Relaxed structures: Ba3SeTe2

In Ba3SeTe2, every Ba atom was replaced by Ca or Pb. Each began in the structure of Ba3SeTe2, and the atoms and the lattice relaxed within its symmetry.

Ba3SeTe2 (Immm), relaxed in LDA (VASP):
{"group": "Immm", "cell": {"a": 4.756, "b": 6.764, "c": 14.328}, "sites": [["Ba", "2a", 0, 0, 0], ["Ba", "4i", 0, 0, 0.3432], ["Se", "2d", 0, 0.5, 0], ["Te", "4j", 0, 0.5, 0.3304]]}

Ba3SeTe2 (Immm), relaxed in vdW-DF3-opt2 (Quantum ESPRESSO):
{"group": "Immm", "cell": {"a": 4.84, "b": 6.883, "c": 14.581}, "sites": [["Ba", "2a", 0, 0, 0], ["Ba", "4i", 0, 0, 0.3431], ["Se", "2d", 0, 0.5, 0], ["Te", "4j", 0, 0.5, 0.3306]]}

Ba3SeTe2 (Immm), relaxed in r2SCAN+rVV10+SOC (our DFT code):
{"group": "Immm", "cell": {"a": 4.851, "b": 6.899, "c": 14.611}, "sites": [["Ba", "2a", 0, 0, 0], ["Ba", "4i", 0, 0, 0.3431], ["Se", "2d", 0, 0.5, 0], ["Te", "4j", 0, 0.5, 0.3308]]}

Ba3SeTe2 (Immm), relaxed in rev-vdW-DF2 (CP2K):
{"group": "Immm", "cell": {"a": 4.877, "b": 6.928, "c": 14.67}, "sites": [["Ba", "2a", 0, 0, 0], ["Ba", "4i", 0, 0, 0.3426], ["Se", "2d", 0, 0.5, 0], ["Te", "4j", 0, 0.5, 0.3309]]}

Ca3SeTe2 (Immm), relaxed in HSE06 (our DFT code):
{"group": "Immm", "cell": {"a": 4.394, "b": 6.257, "c": 13.25}, "sites": [["Ca", "2a", 0, 0, 0], ["Ca", "4i", 0, 0, 0.345], ["Se", "2d", 0, 0.5, 0], ["Te", "4j", 0, 0.5, 0.3309]]}

Ca3SeTe2 (Immm), relaxed in LDA (VASP):
{"group": "Immm", "cell": {"a": 4.284, "b": 6.098, "c": 12.917}, "sites": [["Ca", "2a", 0, 0, 0], ["Ca", "4i", 0, 0, 0.3452], ["Se", "2d", 0, 0.5, 0], ["Te", "4j", 0, 0.5, 0.3303]]}

Ca3SeTe2 (Immm), relaxed in vdW-DF3-opt2 (Quantum ESPRESSO):
{"group": "Immm", "cell": {"a": 4.359, "b": 6.204, "c": 13.141}, "sites": [["Ca", "2a", 0, 0, 0], ["Ca", "4i", 0, 0, 0.3451], ["Se", "2d", 0, 0.5, 0], ["Te", "4j", 0, 0.5, 0.3305]]}

Ca3SeTe2 (Immm), relaxed in r2SCAN+rVV10+SOC (our DFT code):
{"group": "Immm", "cell": {"a": 4.371, "b": 6.223, "c": 13.179}, "sites": [["Ca", "2a", 0, 0, 0], ["Ca", "4i", 0, 0, 0.345], ["Se", "2d", 0, 0.5, 0], ["Te", "4j", 0, 0.5, 0.3308]]}

Ca3SeTe2 (Immm), relaxed in rev-vdW-DF2 (CP2K):
{"group": "Immm", "cell": {"a": 4.384, "b": 6.234, "c": 13.194}, "sites": [["Ca", "2a", 0, 0, 0], ["Ca", "4i", 0, 0, 0.3442], ["Se", "2d", 0, 0.5, 0], ["Te", "4j", 0, 0.5, 0.331]]}

Pb3SeTe2 (Immm), relaxed in HSE06 (our DFT code):
{"group": "Immm", "cell": {"a": 4.519, "b": 6.421, "c": 13.585}, "sites": [["Pb", "2a", 0, 0, 0], ["Pb", "4i", 0, 0, 0.3437], ["Se", "2d", 0, 0.5, 0], ["Te", "4j", 0, 0.5, 0.3295]]}

Pb3SeTe2 (Immm), relaxed in LDA (VASP):
{"group": "Immm", "cell": {"a": 4.437, "b": 6.296, "c": 13.321}, "sites": [["Pb", "2a", 0, 0, 0], ["Pb", "4i", 0, 0, 0.3444], ["Se", "2d", 0, 0.5, 0], ["Te", "4j", 0, 0.5, 0.3287]]}

Pb3SeTe2 (Immm), relaxed in vdW-DF3-opt2 (Quantum ESPRESSO):
{"group": "Immm", "cell": {"a": 4.513, "b": 6.405, "c": 13.553}, "sites": [["Pb", "2a", 0, 0, 0], ["Pb", "4i", 0, 0, 0.344], ["Se", "2d", 0, 0.5, 0], ["Te", "4j", 0, 0.5, 0.3291]]}

Pb3SeTe2 (Immm), relaxed in r2SCAN+rVV10+SOC (our DFT code):
{"group": "Immm", "cell": {"a": 4.495, "b": 6.376, "c": 13.49}, "sites": [["Pb", "2a", 0, 0, 0], ["Pb", "4i", 0, 0, 0.3442], ["Se", "2d", 0, 0.5, 0], ["Te", "4j", 0, 0.5, 0.3293]]}

Pb3SeTe2 (Immm), relaxed in rev-vdW-DF2 (CP2K):
{"group": "Immm", "cell": {"a": 4.582, "b": 6.506, "c": 13.757}, "sites": [["Pb", "2a", 0, 0, 0], ["Pb", "4i", 0, 0, 0.3439], ["Se", "2d", 0, 0.5, 0], ["Te", "4j", 0, 0.5, 0.3291]]}

Pb3SeTe2 (Immm), held on the lattice of Ba3SeTe2, relaxed in HSE06 (our DFT code):
{"group": "Immm", "cell": {"a": 4.87, "b": 6.93, "c": 14.673}, "sites": [["Pb", "2a", 0, 0, 0], ["Pb", "4i", 0, 0, 0.3448], ["Se", "2d", 0, 0.5, 0], ["Te", "4j", 0, 0.5, 0.3334]]}

Pb3SeTe2 (Immm), held on the lattice of Ba3SeTe2, relaxed in PBEsol (our DFT code):
{"group": "Immm", "cell": {"a": 4.801, "b": 6.83, "c": 14.466}, "sites": [["Pb", "2a", 0, 0, 0], ["Pb", "4i", 0, 0, 0.3442], ["Se", "2d", 0, 0.5, 0], ["Te", "4j", 0, 0.5, 0.3321]]}

Pb3SeTe2 (Immm), held on the lattice of Ba3SeTe2, relaxed in r2SCAN (our DFT code):
{"group": "Immm", "cell": {"a": 4.882, "b": 6.945, "c": 14.707}, "sites": [["Pb", "2a", 0, 0, 0], ["Pb", "4i", 0, 0, 0.3451], ["Se", "2d", 0, 0.5, 0], ["Te", "4j", 0, 0.5, "1/3"]]}

Pb3SeTe2 (Immm), held on the lattice of Ba3SeTe2, relaxed in LDA (VASP):
{"group": "Immm", "cell": {"a": 4.756, "b": 6.764, "c": 14.327}, "sites": [["Pb", "2a", 0, 0, 0], ["Pb", "4i", 0, 0, 0.3442], ["Se", "2d", 0, 0.5, 0], ["Te", "4j", 0, 0.5, 0.3317]]}

Pb3SeTe2 (Immm), held on the lattice of Ba3SeTe2, relaxed in vdW-DF3-opt2 (Quantum ESPRESSO):
{"group": "Immm", "cell": {"a": 4.841, "b": 6.883, "c": 14.581}, "sites": [["Pb", "2a", 0, 0, 0], ["Pb", "4i", 0, 0, 0.3442], ["Se", "2d", 0, 0.5, 0], ["Te", "4j", 0, 0.5, 0.3319]]}

Pb3SeTe2 (Immm), held on the lattice of Ba3SeTe2, relaxed in r2SCAN+rVV10+SOC (our DFT code):
{"group": "Immm", "cell": {"a": 4.851, "b": 6.899, "c": 14.61}, "sites": [["Pb", "2a", 0, 0, 0], ["Pb", "4i", 0, 0, 0.3459], ["Se", "2d", 0, 0.5, 0], ["Te", "4j", 0, 0.5, 0.3334]]}

Pb3SeTe2 (Immm), held on the lattice of Ba3SeTe2, relaxed in rev-vdW-DF2 (CP2K):
{"group": "Immm", "cell": {"a": 4.877, "b": 6.928, "c": 14.671}, "sites": [["Pb", "2a", 0, 0, 0], ["Pb", "4i", 0, 0, 0.3437], ["Se", "2d", 0, 0.5, 0], ["Te", "4j", 0, 0.5, 0.3313]]}
